Relaxed structures: TiSn3S3Se5

A uniaxial stress strained TiSn3S3Se5 along [1-100]. Positive strain is tensile. The atoms and the rest of the lattice relaxed, so that the only stress is the imposed one.

TiSn3S3Se5 (P3m1), relaxed in rVV10 (our DFT code):
{"group": "P3m1", "cell": {"a": 3.787, "c": 23.95}, "sites": [["S", "1b", "1/3", "2/3", 0.0655], ["S", "1c", "2/3", "1/3", 0.4469], ["S", "1c", "2/3", "1/3", 0.6783], ["Se", "1b", "1/3", "2/3", 0.3237], ["Se", "1b", "1/3", "2/3", 0.5608], ["Se", "1b", "1/3", "2/3", 0.8092], ["Se", "1c", "2/3", "1/3", 0.1858], ["Se", "1c", "2/3", "1/3", 0.9346], ["Sn", "1a", 0, 0, 0.0034], ["Sn", "1a", 0, 0, 0.2547], ["Sn", "1a", 0, 0, 0.7403], ["Ti", "1a", 0, 0, 0.4969]]}

TiSn3S3Se5 (P3m1), relaxed in optPBE-vdW (VASP):
{"group": "P3m1", "cell": {"a": 3.77, "c": 24.808}, "sites": [["S", "1b", "1/3", "2/3", 0.0632], ["S", "1c", "2/3", "1/3", 0.448], ["S", "1c", "2/3", "1/3", 0.6805], ["Se", "1b", "1/3", "2/3", 0.3217], ["Se", "1b", "1/3", "2/3", 0.5583], ["Se", "1b", "1/3", "2/3", 0.8064], ["Se", "1c", "2/3", "1/3", 0.189], ["Se", "1c", "2/3", "1/3", 0.9373], ["Sn", "1a", 0, 0, 0.0034], ["Sn", "1a", 0, 0, 0.2553], ["Sn", "1a", 0, 0, 0.7402], ["Ti", "1a", 0, 0, 0.4967]]}

TiSn3S3Se5 (P3m1), relaxed in r2SCAN+D3(BJ) (our DFT code):
{"group": "P3m1", "cell": {"a": 3.706, "c": 24.297}, "sites": [["S", "1b", "1/3", "2/3", 0.0632], ["S", "1c", "2/3", "1/3", 0.4465], ["S", "1c", "2/3", "1/3", 0.6806], ["Se", "1b", "1/3", "2/3", 0.3219], ["Se", "1b", "1/3", "2/3", 0.5585], ["Se", "1b", "1/3", "2/3", 0.8066], ["Se", "1c", "2/3", "1/3", 0.1893], ["Se", "1c", "2/3", "1/3", 0.9372], ["Sn", "1a", 0, 0, 0.0034], ["Sn", "1a", 0, 0, 0.2556], ["Sn", "1a", 0, 0, 0.7404], ["Ti", "1a", 0, 0, 0.4967]]}

TiSn3S3Se5 (P3m1), relaxed in optB88-vdW (CP2K):
{"group": "P3m1", "cell": {"a": 3.786, "c": 24.084}, "sites": [["S", "1b", "1/3", "2/3", 0.0658], ["S", "1c", "2/3", "1/3", 0.4476], ["S", "1c", "2/3", "1/3", 0.6775], ["Se", "1b", "1/3", "2/3", 0.3237], ["Se", "1b", "1/3", "2/3", 0.5598], ["Se", "1b", "1/3", "2/3", 0.8074], ["Se", "1c", "2/3", "1/3", 0.1871], ["Se", "1c", "2/3", "1/3", 0.9359], ["Sn", "1a", 0, 0, 0.0039], ["Sn", "1a", 0, 0, 0.2553], ["Sn", "1a", 0, 0, 0.7393], ["Ti", "1a", 0, 0, 0.4968]]}

TiSn3S3Se5 (P3m1), -0.8% uniaxial strain along [1-100], relaxed in rVV10 (our DFT code):
{"group": "Cm", "cell": {"a": 6.507, "b": 3.793, "c": 24.028, "beta": 90.19}, "sites": [["S", "2a", 0.1674, 0.5, 0.5535], ["S", "2a", 0.1689, 0.5, 0.3216], ["S", "2a", 0.3331, 0, 0.9345], ["Se", "2a", 0.1666, 0.5, 0.8141], ["Se", "2a", 0.1674, 0.5, 0.0653], ["Se", "2a", 0.3331, 0, 0.6763], ["Se", "2a", 0.3345, 0, 0.1908], ["Se", "2a", 0.3366, 0, 0.4393], ["Sn", "2a", 0.0004, 0, 0.9966], ["Sn", "2a", 0.0015, 0, 0.2596], ["Sn", "2a", 0.4998, 0.5, 0.7452], ["Ti", "2a", 0.4907, 0.5, 0.5031]]}

TiSn3S3Se5 (P3m1), -0.8% uniaxial strain along [1-100], relaxed in optPBE-vdW (VASP):
{"group": "Cm", "cell": {"a": 6.477, "b": 3.776, "c": 24.884, "beta": 90.18}, "sites": [["S", "2a", 0.1661, 0.5, 0.5523], ["S", "2a", 0.169, 0.5, 0.3194], ["S", "2a", 0.3336, 0, 0.9369], ["Se", "2a", 0.167, 0.5, 0.8109], ["Se", "2a", 0.1679, 0.5, 0.0627], ["Se", "2a", 0.3334, 0, 0.6783], ["Se", "2a", 0.3347, 0, 0.4418], ["Se", "2a", 0.3347, 0, 0.1935], ["Sn", "2a", 0.0002, 0, 0.7446], ["Sn", "2a", 0.0009, 0, 0.9966], ["Sn", "2a", 0.0016, 0, 0.2597], ["Ti", "2a", 0.4909, 0.5, 0.5033]]}

TiSn3S3Se5 (P3m1), -0.8% uniaxial strain along [1-100], relaxed in optB88-vdW (CP2K):
{"group": "Cm", "cell": {"a": 6.505, "b": 3.792, "c": 24.16, "beta": 90.16}, "sites": [["S", "2a", 0.1667, 0.5, 0.5524], ["S", "2a", 0.1691, 0.5, 0.3224], ["S", "2a", 0.3334, 0, 0.9345], ["Se", "2a", 0.1667, 0.5, 0.8129], ["Se", "2a", 0.1676, 0.5, 0.0643], ["Se", "2a", 0.3331, 0, 0.6764], ["Se", "2a", 0.3349, 0, 0.1926], ["Se", "2a", 0.3352, 0, 0.44], ["Sn", "2a", 0.0007, 0, 0.9963], ["Sn", "2a", 0.0017, 0, 0.2607], ["Sn", "2a", 0.4999, 0.5, 0.7447], ["Ti", "2a", 0.4911, 0.5, 0.5028]]}

TiSn3S3Se5 (P3m1), +0.8% uniaxial strain along [1-100], relaxed in rVV10 (our DFT code):
{"group": "Cm", "cell": {"a": 6.612, "b": 3.783, "c": 23.886, "beta": 90.1}, "sites": [["S", "2a", 0.167, 0.5, 0.9345], ["S", "2a", 0.3359, 0, 0.3216], ["S", "2a", 0.3372, 0, 0.5534], ["Se", "2a", 0.1679, 0.5, 0.6765], ["Se", "2a", 0.1685, 0.5, 0.1906], ["Se", "2a", 0.1701, 0.5, 0.4391], ["Se", "2a", 0.334, 0, 0.8145], ["Se", "2a", 0.3341, 0, 0.0654], ["Sn", "2a", 0.0007, 0, 0.9966], ["Sn", "2a", 0.0009, 0, 0.7455], ["Sn", "2a", 0.002, 0, 0.2595], ["Ti", "2a", 0.4817, 0.5, 0.5028]]}

TiSn3S3Se5 (P3m1), +0.8% uniaxial strain along [1-100], relaxed in optPBE-vdW (VASP):
{"group": "Cm", "cell": {"a": 6.582, "b": 3.765, "c": 24.752, "beta": 90.12}, "sites": [["S", "2a", 0.1671, 0.5, 0.9368], ["S", "2a", 0.3355, 0, 0.5522], ["S", "2a", 0.336, 0, 0.3191], ["Se", "2a", 0.1676, 0.5, 0.6787], ["Se", "2a", 0.1687, 0.5, 0.1932], ["Se", "2a", 0.1688, 0.5, 0.4417], ["Se", "2a", 0.3341, 0, 0.8115], ["Se", "2a", 0.3344, 0, 0.0626], ["Sn", "2a", 0.0008, 0, 0.7451], ["Sn", "2a", 0.0009, 0, 0.9965], ["Sn", "2a", 0.0021, 0, 0.2594], ["Ti", "2a", 0.4839, 0.5, 0.5032]]}

TiSn3S3Se5 (P3m1), +0.8% uniaxial strain along [1-100], relaxed in optB88-vdW (CP2K):
{"group": "Cm", "cell": {"a": 6.61, "b": 3.782, "c": 24.018, "beta": 90.08}, "sites": [["S", "2a", 0.1672, 0.5, 0.9344], ["S", "2a", 0.3358, 0, 0.3224], ["S", "2a", 0.3372, 0, 0.5525], ["Se", "2a", 0.1683, 0.5, 0.6766], ["Se", "2a", 0.1686, 0.5, 0.1925], ["Se", "2a", 0.169, 0.5, 0.44], ["Se", "2a", 0.3342, 0, 0.0643], ["Se", "2a", 0.3344, 0, 0.8132], ["Sn", "2a", 0.0009, 0, 0.9962], ["Sn", "2a", 0.0012, 0, 0.7449], ["Sn", "2a", 0.0019, 0, 0.2606], ["Ti", "2a", 0.4813, 0.5, 0.5026]]}

TiSn3S3Se5 (P3m1), +1.6% uniaxial strain along [1-100], relaxed in rVV10 (our DFT code):
{"group": "Cm", "cell": {"a": 6.664, "b": 3.777, "c": 23.813, "beta": 90.14}, "sites": [["S", "2a", 0.1664, 0.5, 0.9344], ["S", "2a", 0.3364, 0, 0.3215], ["S", "2a", 0.3388, 0, 0.5535], ["Se", "2a", 0.1685, 0.5, 0.6766], ["Se", "2a", 0.1687, 0.5, 0.1905], ["Se", "2a", 0.1703, 0.5, 0.4392], ["Se", "2a", 0.3336, 0, 0.0654], ["Se", "2a", 0.3339, 0, 0.8146], ["Sn", "2a", 0.0004, 0, 0.9965], ["Sn", "2a", 0.0011, 0, 0.7456], ["Sn", "2a", 0.002, 0, 0.2594], ["Ti", "2a", 0.4798, 0.5, 0.5027]]}

TiSn3S3Se5 (P3m1), +1.6% uniaxial strain along [1-100], relaxed in optPBE-vdW (VASP):
{"group": "Cm", "cell": {"a": 6.634, "b": 3.759, "c": 24.691, "beta": 90.19}, "sites": [["S", "2a", 0.1662, 0.5, 0.9367], ["S", "2a", 0.3368, 0, 0.3191], ["S", "2a", 0.337, 0, 0.5522], ["Se", "2a", 0.1677, 0.5, 0.6788], ["Se", "2a", 0.169, 0.5, 0.1932], ["Se", "2a", 0.1695, 0.5, 0.4418], ["Se", "2a", 0.3338, 0, 0.8116], ["Se", "2a", 0.3339, 0, 0.0626], ["Sn", "2a", 0.0005, 0, 0.9964], ["Sn", "2a", 0.0007, 0, 0.7452], ["Sn", "2a", 0.0024, 0, 0.2594], ["Ti", "2a", 0.4824, 0.5, 0.503]]}

TiSn3S3Se5 (P3m1), +1.6% uniaxial strain along [1-100], relaxed in optB88-vdW (CP2K):
{"group": "Cm", "cell": {"a": 6.663, "b": 3.777, "c": 23.947, "beta": 90.14}, "sites": [["S", "2a", 0.1662, 0.5, 0.9342], ["S", "2a", 0.3362, 0, 0.3223], ["S", "2a", 0.3391, 0, 0.5525], ["Se", "2a", 0.1684, 0.5, 0.1923], ["Se", "2a", 0.1686, 0.5, 0.6767], ["Se", "2a", 0.1698, 0.5, 0.44], ["Se", "2a", 0.3335, 0, 0.0642], ["Se", "2a", 0.3342, 0, 0.8134], ["Sn", "2a", 0.0003, 0, 0.9961], ["Sn", "2a", 0.0013, 0, 0.7451], ["Sn", "2a", 0.0017, 0, 0.2605], ["Ti", "2a", 0.4805, 0.5, 0.5025]]}

TiSn3S3Se5 (P3m1), +1.6% uniaxial strain along [1-100], other dimensions held, relaxed in rVV10 (our DFT code):
{"group": "Cm", "cell": {"a": 6.664, "b": 3.787, "c": 23.95, "beta": 90.0}, "sites": [["S", "2a", 0.1658, 0.5, 0.9348], ["S", "2a", 0.3302, 0, 0.3213], ["S", "2a", 0.3338, 0, 0.5526], ["Se", "2a", 0.1615, 0.5, 0.4393], ["Se", "2a", 0.1643, 0.5, 0.1911], ["Se", "2a", 0.1671, 0.5, 0.6769], ["Se", "2a", 0.332, 0, 0.0651], ["Se", "2a", 0.3325, 0, 0.8142], ["Sn", "2a", 0.4969, 0.5, 0.2596], ["Sn", "2a", 0.4994, 0.5, 0.9966], ["Sn", "2a", 0.4999, 0.5, 0.7455], ["Ti", "2a", 0.0165, 0, 0.503]]}

TiSn3S3Se5 (P3m1), +1.6% uniaxial strain along [1-100], other dimensions held, relaxed in optPBE-vdW (VASP):
{"group": "Cm", "cell": {"a": 6.634, "b": 3.77, "c": 24.814, "beta": 90.0}, "sites": [["S", "2a", 0.1655, 0.5, 0.9374], ["S", "2a", 0.332, 0, 0.3192], ["S", "2a", 0.3328, 0, 0.5512], ["Se", "2a", 0.1615, 0.5, 0.4417], ["Se", "2a", 0.1659, 0.5, 0.194], ["Se", "2a", 0.1669, 0.5, 0.6787], ["Se", "2a", 0.3319, 0, 0.0626], ["Se", "2a", 0.3322, 0, 0.8107], ["Sn", "2a", 0.4986, 0.5, 0.2599], ["Sn", "2a", 0.4991, 0.5, 0.9968], ["Sn", "2a", 0.4996, 0.5, 0.7447], ["Ti", "2a", 0.0139, 0, 0.503]]}

TiSn3S3Se5 (P3m1), +1.6% uniaxial strain along [1-100], other dimensions held, relaxed in optB88-vdW (CP2K):
{"group": "Cm", "cell": {"a": 6.663, "b": 3.786, "c": 24.082, "beta": 90.0}, "sites": [["S", "2a", 0.1651, 0.5, 0.9347], ["S", "2a", 0.3303, 0, 0.3222], ["S", "2a", 0.3347, 0, 0.5516], ["Se", "2a", 0.1633, 0.5, 0.4402], ["Se", "2a", 0.1641, 0.5, 0.1929], ["Se", "2a", 0.1668, 0.5, 0.6769], ["Se", "2a", 0.3315, 0, 0.064], ["Se", "2a", 0.3322, 0, 0.8129], ["Sn", "2a", 0.4969, 0.5, 0.2607], ["Sn", "2a", 0.4988, 0.5, 0.9962], ["Sn", "2a", 0.4996, 0.5, 0.7449], ["Ti", "2a", 0.0167, 0, 0.5028]]}
